Relaxed structures: Ru3PtRh2

Biaxial strain was applied to Ru3PtRh2 in the (0001) plane. Positive strain is tensile. The atoms and the rest of the lattice relaxed, so that the only stress is the imposed one.

Ru3PtRh2 (P3m1), relaxed in LDA (VASP):
{"group": "P3m1", "cell": {"a": 2.689, "c": 12.925}, "sites": [["Pt", "1a", 0, 0, 0.5859], ["Rh", "1c", "2/3", "1/3", 0.0825], ["Rh", "1c", "2/3", "1/3", 0.4085], ["Ru", "1a", 0, 0, 0.2471], ["Ru", "1a", 0, 0, 0.9168], ["Ru", "1c", "2/3", "1/3", 0.7592]]}

Ru3PtRh2 (P3m1), -1% biaxial strain in the (0001) plane, relaxed in LDA (VASP):
{"group": "P3m1", "cell": {"a": 2.662, "c": 13.018}, "sites": [["Pt", "1a", 0, 0, 0.5859], ["Rh", "1c", "2/3", "1/3", 0.0824], ["Rh", "1c", "2/3", "1/3", 0.4083], ["Ru", "1a", 0, 0, 0.2469], ["Ru", "1a", 0, 0, 0.917], ["Ru", "1c", "2/3", "1/3", 0.7594]]}

Ru3PtRh2 (P3m1), -2% biaxial strain in the (0001) plane, relaxed in LDA (VASP):
{"group": "P3m1", "cell": {"a": 2.635, "c": 13.114}, "sites": [["Pt", "1a", 0, 0, 0.5859], ["Rh", "1c", "2/3", "1/3", 0.0824], ["Rh", "1c", "2/3", "1/3", 0.4082], ["Ru", "1a", 0, 0, 0.2468], ["Ru", "1a", 0, 0, 0.9171], ["Ru", "1c", "2/3", "1/3", 0.7597]]}

Ru3PtRh2 (P3m1), -3% biaxial strain in the (0001) plane, relaxed in LDA (VASP):
{"group": "P3m1", "cell": {"a": 2.608, "c": 13.211}, "sites": [["Pt", "1a", 0, 0, 0.5859], ["Rh", "1c", "2/3", "1/3", 0.0823], ["Rh", "1c", "2/3", "1/3", 0.4079], ["Ru", "1a", 0, 0, 0.2466], ["Ru", "1a", 0, 0, 0.9173], ["Ru", "1c", "2/3", "1/3", 0.76]]}

Ru3PtRh2 (P3m1), -3% biaxial strain in the (0001) plane, other dimensions held, relaxed in LDA (VASP):
{"group": "P3m1", "cell": {"a": 2.608, "c": 12.924}, "sites": [["Pt", "1a", 0, 0, 0.5856], ["Rh", "1c", "2/3", "1/3", 0.0825], ["Rh", "1c", "2/3", "1/3", 0.4089], ["Ru", "1a", 0, 0, 0.247], ["Ru", "1a", 0, 0, 0.9173], ["Ru", "1c", "2/3", "1/3", 0.7589]]}
